Relaxed structures: Pb4Sn4S2Te5Se

In Pb4Sn4S2Te5Se, every Pb atom was replaced by Ge, Cd or Hg. Each began in the structure of Pb4Sn4S2Te5Se, and the atoms and the lattice relaxed within its symmetry.

Ge4Sn4S2Te5Se (P2/m), unstable to distortion according to a learned potential, relaxed in PBEsol (VASP):
{"group": "P2/m", "cell": {"a": 7.219, "b": 4.172, "c": 13.911, "beta": 99.91}, "sites": [["Ge", "2m", 0.3641, 0, 0.0985], ["Ge", "2n", 0.1335, 0.5, 0.904], ["S", "1a", 0, 0, 0], ["S", "1e", 0.5, 0.5, 0], ["Se", "1f", 0, 0.5, 0.5], ["Sn", "2m", 0.1116, 0, 0.368], ["Sn", "2n", 0.3692, 0.5, 0.6375], ["Te", "1g", 0.5, 0, 0.5], ["Te", "2m", 0.2607, 0, 0.7829], ["Te", "2n", 0.2413, 0.5, 0.2252]]}

Cd4Sn4S2Te5Se (P2/m), unstable to distortion according to a learned potential, relaxed in PBEsol (VASP):
{"group": "P2/m", "cell": {"a": 7.29, "b": 4.219, "c": 13.968, "beta": 100.01}, "sites": [["Cd", "2m", 0.3653, 0, 0.1029], ["Cd", "2n", 0.1312, 0.5, 0.898], ["S", "1a", 0, 0, 0], ["S", "1e", 0.5, 0.5, 0], ["Se", "1f", 0, 0.5, 0.5], ["Sn", "2m", 0.1129, 0, 0.3706], ["Sn", "2n", 0.3682, 0.5, 0.6342], ["Te", "1g", 0.5, 0, 0.5], ["Te", "2m", 0.2588, 0, 0.7748], ["Te", "2n", 0.2448, 0.5, 0.2345]]}

Hg4Sn4S2Te5Se (P2/m), unstable to distortion according to a learned potential, relaxed in PBEsol (VASP):
{"group": "P2/m", "cell": {"a": 7.285, "b": 4.226, "c": 13.968, "beta": 100.24}, "sites": [["Hg", "2m", 0.3652, 0, 0.1018], ["Hg", "2n", 0.1321, 0.5, 0.8993], ["S", "1a", 0, 0, 0], ["S", "1e", 0.5, 0.5, 0], ["Se", "1f", 0, 0.5, 0.5], ["Sn", "2m", 0.1138, 0, 0.3703], ["Sn", "2n", 0.3693, 0.5, 0.6344], ["Te", "1g", 0.5, 0, 0.5], ["Te", "2m", 0.2573, 0, 0.7683], ["Te", "2n", 0.2447, 0.5, 0.2399]]}

Cd4Sn4S2Te5Se (P2/m), held on the lattice of Pb4Sn4S2Te5Se, relaxed in r2SCAN (VASP):
{"group": "P2/m", "cell": {"a": 7.678, "b": 4.435, "c": 14.693, "beta": 99.98}, "sites": [["Cd", "2m", 0.3686, 0, 0.1071], ["Cd", "2n", 0.1358, 0.5, 0.8972], ["S", "1a", 0, 0, 0], ["S", "1e", 0.5, 0.5, 0], ["Se", "1f", 0, 0.5, 0.5], ["Sn", "2m", 0.1147, 0, 0.3731], ["Sn", "2n", 0.3748, 0.5, 0.6357], ["Te", "1g", 0.5, 0, 0.5], ["Te", "2m", 0.2582, 0, 0.7743], ["Te", "2n", 0.2446, 0.5, 0.2348]]}

Cd4Sn4S2Te5Se (P2/m), held on the lattice of Pb4Sn4S2Te5Se, relaxed in PBEsol (VASP):
{"group": "P2/m", "cell": {"a": 7.571, "b": 4.373, "c": 14.513, "beta": 99.93}, "sites": [["Cd", "2m", 0.3679, 0, 0.1051], ["Cd", "2n", 0.1325, 0.5, 0.8969], ["S", "1a", 0, 0, 0], ["S", "1e", 0.5, 0.5, 0], ["Se", "1f", 0, 0.5, 0.5], ["Sn", "2m", 0.1146, 0, 0.3713], ["Sn", "2n", 0.3705, 0.5, 0.6346], ["Te", "1g", 0.5, 0, 0.5], ["Te", "2m", 0.2577, 0, 0.7743], ["Te", "2n", 0.2451, 0.5, 0.2345]]}
